Crystal record: NiCu3TlAs10 (R3m)

The starting structure is that of Cu4SnP10 (R3m), with the Cu on one of its sites replaced by Ni, Sn replaced by Tl, and P replaced by As.

Method
VASP relaxed the atoms and the lattice in PBE, with PBE PAW potentials (Ni_pv, Cu, As, Tl_d), a 520 eV cutoff, Gaussian smearing of 0.1 eV and 4×4×4 k-points along the computed cell's own vectors. The spins are collinear and spin–orbit coupling is left out, so no moment has an orbital part. An atom's moment is the part within a sphere round it, so the atoms' moments needn't add up to the cell's.

Computing times, on virtual CPUs of a shared Intel Xeon server
Method | k-points | Work | Runs | Total CPU time
PBE (VASP) | 4×4×4 | 1 cell of 15 atoms, relaxed | 4 | 54 min
A total includes any relaxation, mostly from another method's geometry, and further runs for band edges, spin states, other properties or references, whose cells and meshes can differ.

The PBE formation energy is against the pure elements, each relaxed by the same method, and has no fitted corrections. In a test on known compounds, such values lay typically 0.05 eV per atom from measured enthalpies, and over 0.18 in one case of ten.

Structure
The crystal is trigonal (R3m). Its 15-atom cell in JSON:
{"lattice_angstrom": [[3.9421, 2.276, 6.3704], [-3.9421, 2.276, 6.3704], [0.0, -4.552, 6.3704]], "species": ["Ni", "Cu", "Cu", "Cu", "As", "As", "As", "As", "As", "As", "As", "As", "As", "As", "Tl"], "fractional": [[0.9955, 0.9955, 0.9955], [0.9048, 0.3635, 0.3635], [0.3635, 0.3635, 0.9048], [0.3635, 0.9048, 0.3635], [0.9994, 0.9994, 0.4887], [0.9994, 0.4887, 0.9994], [0.8755, 0.8755, 0.8755], [0.8705, 0.8705, 0.3557], [0.0253, 0.4876, 0.4876], [0.4887, 0.9994, 0.9994], [0.8705, 0.3557, 0.8705], [0.3557, 0.8705, 0.8705], [0.4876, 0.0253, 0.4876], [0.4876, 0.4876, 0.0253], [0.4573, 0.4573, 0.4573]]}

Spin moments in μB, in the same order of atoms:
PBE: 0.00 0.00 0.00 0.00 0.00 0.00 0.00 0.00 0.00 0.00 0.00 0.00 0.00 0.00 0.00

Results
Net spin moment of the 15-atom cell: PBE gives 0.00 μB
Formation energy: PBE gives 0.050 eV/atom
Volume: PBE gives 22.86 Å³ per atom

In PBE the state given has no atom with a moment of 0.1 μB or more, and no gap or one of under 0.1 eV. Its spins started with sizes of 1.5 μB on Ni. The crystal was relaxed from a start with parallel spins. No antiparallel start was tried, and one might keep its moments. The relaxation kept the symmetry of the atoms and their starting spins. Any distortions of under 0.02 Å were then averaged out.

As the formation energy is positive, the crystal is unstable against its elements in this method.